Relaxed structures: Cd2HgO3

Films of Cd2HgO3 with (010) faces were cut to different thicknesses. Each has the bulk's composition, and bare surfaces. Indices refer to the conventional cell of the ordered crystal (Imm2). On the cubic axes of the simpler crystal in which Cd and Hg aren't told apart, (010) is of the type {110}. The in-plane lattice was held at the bulk's, and all atoms relaxed.

Cd2HgO3 (Imm2), relaxed in r2SCAN (our DFT code):
{"group": "Imm2", "cell": {"a": 3.618, "b": 10.881, "c": 5.112}, "sites": [["Cd", "4d", 0, 0.3329, 0.9938], ["Hg", "2a", 0, 0, 0.0013], ["O", "2b", 0, 0.5, 0.232], ["O", "4d", 0, 0.1715, 0.2513]]}

Cd2HgO3 (Imm2), relaxed in LDA (CP2K):
{"group": "Imm2", "cell": {"a": 3.58, "b": 10.77, "c": 5.059}, "sites": [["Cd", "4d", 0, 0.333, 0.994], ["Hg", "2a", 0, 0, 0.0009], ["O", "2b", 0, 0.5, 0.2342], ["O", "4d", 0, 0.1707, 0.2502]]}

The (010) surface of Cd2HgO3 (Imm2), 5.4 Å film, relaxed in r2SCAN (our DFT code) (doubtful):
6
Lattice="5.1122 0.0002 0 0.0001 3.618 0 0 0 16.7118" pbc="T T F"
O 1.178 1.81 6.487
Cd 0.194 0.001 6.724
Hg 2.496 1.808 8.356
O 3.842 3.617 8.356
Cd 0.194 0.001 9.988
O 1.178 1.81 10.225

The (010) surface of Cd2HgO3 (Imm2), 5.4 Å film, relaxed in PBEsol (VASP):
6
Lattice="5.1134 0.0002 0 0.0002 3.6193 0 0 0 16.7118" pbc="T T F"
O 1.187 1.811 6.461
Cd 0.203 0.001 6.746
Hg 2.478 1.808 8.356
O 3.827 3.617 8.356
Cd 0.203 0.001 9.966
O 1.187 1.811 10.25

The (010) surface of Cd2HgO3 (Imm2), 5.4 Å film, relaxed in LDA (CP2K):
6
Lattice="5.057 0.0001 0 0.0001 3.5825 0 0 0 16.7118" pbc="T T F"
O 1.185 1.791 6.485
Cd 0.192 3.582 6.756
O 3.777 0.001 8.356
Hg 2.453 1.792 8.356
Cd 0.192 3.582 9.956
O 1.185 1.791 10.227

The (010) surface of Cd2HgO3 (Imm2), 10.8 Å film, relaxed in r2SCAN (our DFT code):
12
Lattice="5.1122 0.0002 0 0.0001 3.618 0 0 0 22.1281" pbc="T T F"
O 1.195 1.809 6.449
Cd 0.227 3.618 6.81
Hg 2.538 1.809 8.232
O 3.878 0 8.403
Cd 0.006 0 10.24
O 1.237 1.809 10.153
Cd 2.563 1.81 11.888
O 3.793 0 11.975
O 1.322 1.809 13.726
Hg 5.095 0 13.896
Cd 2.783 1.809 15.318
O 3.751 3.618 15.679

The (010) surface of Cd2HgO3 (Imm2), 10.8 Å film, relaxed in PBEsol (VASP):
12
Lattice="5.1134 0.0002 0 0.0002 3.6193 0 0 0 22.1281" pbc="T T F"
O 1.203 1.809 6.423
Cd 0.243 3.618 6.837
Hg 2.533 1.81 8.224
O 3.87 0 8.406
O 1.235 1.811 10.146
Cd 0.002 0.001 10.244
Cd 2.559 1.811 11.884
O 3.791 0.001 11.982
O 1.313 1.81 13.722
Hg 5.089 0.001 13.904
Cd 2.8 1.809 15.291
O 3.759 3.618 15.705

The (010) surface of Cd2HgO3 (Imm2), 10.8 Å film, relaxed in LDA (CP2K):
12
Lattice="5.057 0.0001 0 0.0001 3.5825 0 0 0 22.1281" pbc="T T F"
O 1.192 1.791 6.475
Cd 0.232 0 6.897
Hg 2.51 1.792 8.243
O 3.817 0 8.457
O 1.225 1.791 10.138
Cd 0.007 0 10.269
Cd 2.536 1.791 11.859
O 3.754 0 11.99
O 1.288 1.791 13.671
Hg 5.039 0 13.885
Cd 2.76 1.791 15.231
O 3.721 0 15.653

The (010) surface of Cd2HgO3 (Imm2), 16.2 Å film, relaxed in r2SCAN (our DFT code):
18
Lattice="5.1122 0.0002 0 0.0001 3.618 0 0 0 27.5445" pbc="T T F"
O 1.227 1.808 6.44
Cd 0.253 3.617 6.775
Hg 2.547 1.809 8.252
O 3.897 3.618 8.36
Cd 0.018 0 10.195
O 1.253 1.809 10.167
O 3.786 0.001 11.917
Cd 2.546 1.81 11.941
Hg 5.079 0.002 13.772
O 1.34 1.81 13.772
O 3.786 0.001 15.627
Cd 2.546 1.81 15.603
Cd 0.018 0 17.35
O 1.253 1.809 17.378
O 3.897 3.618 19.184
Hg 2.547 1.809 19.292
Cd 0.253 3.617 20.77
O 1.227 1.808 21.104

The (010) surface of Cd2HgO3 (Imm2), 16.2 Å film, relaxed in PBEsol (VASP):
18
Lattice="5.1134 0.0002 0 0.0002 3.6193 0 0 0 27.5445" pbc="T T F"
O 1.235 1.808 6.413
Cd 0.269 3.618 6.799
Hg 2.54 1.809 8.242
O 3.888 3.619 8.362
Cd 0.016 0.001 10.195
O 1.254 1.81 10.16
O 3.785 0.001 11.919
Cd 2.544 1.811 11.939
Hg 5.082 0.002 13.772
O 1.337 1.811 13.772
O 3.785 0.001 15.625
Cd 2.544 1.811 15.605
Cd 0.016 0.001 17.35
O 1.254 1.81 17.385
O 3.888 3.619 19.183
Hg 2.54 1.809 19.302
Cd 0.269 3.618 20.746
O 1.235 1.808 21.131

The (010) surface of Cd2HgO3 (Imm2), 16.2 Å film, relaxed in LDA (CP2K):
18
Lattice="5.057 0.0001 0 0.0001 3.5825 0 0 0 27.5445" pbc="T T F"
O 1.226 1.791 6.496
Cd 0.257 0 6.881
Hg 2.514 1.791 8.297
O 3.835 0 8.434
Cd 0.019 0 10.241
O 1.246 1.791 10.19
O 3.746 0 11.95
Cd 2.516 1.791 11.957
Hg 5.031 0 13.772
O 1.316 1.791 13.772
O 3.746 0 15.595
Cd 2.516 1.791 15.587
Cd 0.019 0 17.304
O 1.246 1.791 17.355
O 3.835 0 19.111
Hg 2.514 1.791 19.247
Cd 0.257 0 20.664
O 1.226 1.791 21.049

The (010) surface of Cd2HgO3 (Imm2), 21.7 Å film, relaxed in r2SCAN (our DFT code):
24
Lattice="5.1122 0.0002 0 0.0001 3.618 0 0 0 32.9608" pbc="T T F"
O 1.238 1.807 6.428
Cd 0.266 3.616 6.767
Hg 2.562 1.808 8.237
O 3.91 3.617 8.353
O 1.265 1.809 10.149
Cd 0.031 0 10.19
O 3.8 0.001 11.912
Cd 2.56 1.81 11.921
O 1.341 1.81 13.742
Hg 5.079 0.002 13.786
O 3.788 0.001 15.637
Cd 2.549 1.81 15.566
O 1.232 1.81 17.324
Cd 5.105 0.001 17.395
O 3.897 0.001 19.219
Hg 2.522 1.811 19.175
Cd 0.004 0 21.04
O 1.244 1.809 21.048
O 3.821 0 22.812
Cd 2.587 1.809 22.77
O 1.354 1.808 24.608
Hg 0.006 3.617 24.723
Cd 2.822 1.807 26.193
O 3.794 3.616 26.532

The (010) surface of Cd2HgO3 (Imm2), 21.7 Å film, relaxed in PBEsol (VASP):
24
Lattice="5.1134 0.0002 0 0.0002 3.6193 0 0 0 32.9608" pbc="T T F"
O 1.245 1.807 6.402
Cd 0.28 3.617 6.792
Hg 2.554 1.809 8.226
O 3.9 3.618 8.356
O 1.265 1.81 10.143
Cd 0.029 0 10.191
O 3.8 0.001 11.915
Cd 2.558 1.811 11.918
O 1.339 1.811 13.742
Hg 5.083 0.002 13.785
O 3.791 0.002 15.634
Cd 2.551 1.812 15.566
O 1.235 1.811 17.327
Cd 5.108 0.002 17.395
O 3.896 0.001 19.219
Hg 2.526 1.811 19.176
Cd 0.001 0.001 21.042
O 1.243 1.81 21.045
O 3.822 0 22.818
Cd 2.585 1.81 22.77
O 1.344 1.808 24.605
Hg 5.111 3.619 24.735
Cd 2.836 1.807 26.169
O 3.802 3.617 26.559

The (010) surface of Cd2HgO3 (Imm2), 21.7 Å film, relaxed in LDA (CP2K):
24
Lattice="5.057 0.0001 0 0.0001 3.5825 0 0 0 32.9608" pbc="T T F"
O 1.239 1.79 6.516
Cd 0.271 3.581 6.91
Hg 2.53 1.791 8.312
O 3.847 0 8.463
O 1.257 1.791 10.203
Cd 0.033 0 10.27
O 3.762 0 11.979
Cd 2.533 1.791 11.964
Hg 5.03 0.001 13.823
O 1.314 1.792 13.767
O 3.747 0.001 15.643
Cd 2.519 1.792 15.571
O 1.219 1.792 17.318
Cd 5.047 0.001 17.389
Hg 2.501 1.792 19.137
O 3.843 0.001 19.194
Cd 0.004 0 20.996
O 1.234 1.791 20.981
Cd 2.562 1.791 22.69
O 3.786 0 22.757
O 1.319 1.791 24.498
Hg 0.001 0 24.648
Cd 2.799 1.79 26.05
O 3.767 3.582 26.444
